Relaxed structures: Ti2AlC

Hydrostatic pressure was applied to Ti2AlC. The atoms and the lattice relaxed at each pressure.

Ti2AlC (P63/mmc), at 5 GPa, relaxed in PBEsol (our DFT code):
{"group": "P6_3/mmc", "cell": {"a": 3.007, "c": 13.473}, "sites": [["Al", "2d", "1/3", "2/3", 0.75], ["C", "2a", 0, 0, 0], ["Ti", "4f", "1/3", "2/3", 0.0844]]}

Ti2AlC (P63/mmc), at 5 GPa, relaxed in PBE (GPAW):
{"group": "P6_3/mmc", "cell": {"a": 3.034, "c": 13.574}, "sites": [["Al", "2d", "1/3", "2/3", 0.75], ["C", "2a", 0, 0, 0], ["Ti", "4f", "1/3", "2/3", 0.0846]]}

Ti2AlC (P63/mmc), at 5 GPa, relaxed in LDA (CP2K):
{"group": "P6_3/mmc", "cell": {"a": 2.983, "c": 13.331}, "sites": [["Al", "2d", "1/3", "2/3", 0.75], ["C", "2a", 0, 0, 0], ["Ti", "4f", "1/3", "2/3", 0.0848]]}

Ti2AlC (P63/mmc), at 10 GPa, relaxed in PBEsol (our DFT code):
{"group": "P6_3/mmc", "cell": {"a": 2.98, "c": 13.337}, "sites": [["Al", "2d", "1/3", "2/3", 0.75], ["C", "2a", 0, 0, 0], ["Ti", "4f", "1/3", "2/3", 0.0852]]}

Ti2AlC (P63/mmc), at 10 GPa, relaxed in PBE (GPAW):
{"group": "P6_3/mmc", "cell": {"a": 3.005, "c": 13.433}, "sites": [["Al", "2d", "1/3", "2/3", 0.75], ["C", "2a", 0, 0, 0], ["Ti", "4f", "1/3", "2/3", 0.0855]]}

Ti2AlC (P63/mmc), at 10 GPa, relaxed in LDA (CP2K):
{"group": "P6_3/mmc", "cell": {"a": 2.957, "c": 13.203}, "sites": [["Al", "2d", "1/3", "2/3", 0.75], ["C", "2a", 0, 0, 0], ["Ti", "4f", "1/3", "2/3", 0.0857]]}

Ti2AlC (P63/mmc), at 15 GPa, relaxed in PBEsol (our DFT code):
{"group": "P6_3/mmc", "cell": {"a": 2.955, "c": 13.219}, "sites": [["Al", "2d", "1/3", "2/3", 0.75], ["C", "2a", 0, 0, 0], ["Ti", "4f", "1/3", "2/3", 0.0859]]}

Ti2AlC (P63/mmc), at 15 GPa, relaxed in PBE (GPAW):
{"group": "P6_3/mmc", "cell": {"a": 2.979, "c": 13.311}, "sites": [["Al", "2d", "1/3", "2/3", 0.75], ["C", "2a", 0, 0, 0], ["Ti", "4f", "1/3", "2/3", 0.0862]]}

Ti2AlC (P63/mmc), at 15 GPa, relaxed in r2SCAN (our DFT code):
{"group": "P6_3/mmc", "cell": {"a": 2.972, "c": 13.3}, "sites": [["Al", "2d", "1/3", "2/3", 0.75], ["C", "2a", 0, 0, 0], ["Ti", "4f", "1/3", "2/3", 0.086]]}

Ti2AlC (P63/mmc), at 15 GPa, relaxed in LDA (CP2K):
{"group": "P6_3/mmc", "cell": {"a": 2.934, "c": 13.09}, "sites": [["Al", "2d", "1/3", "2/3", 0.75], ["C", "2a", 0, 0, 0], ["Ti", "4f", "1/3", "2/3", 0.0864]]}
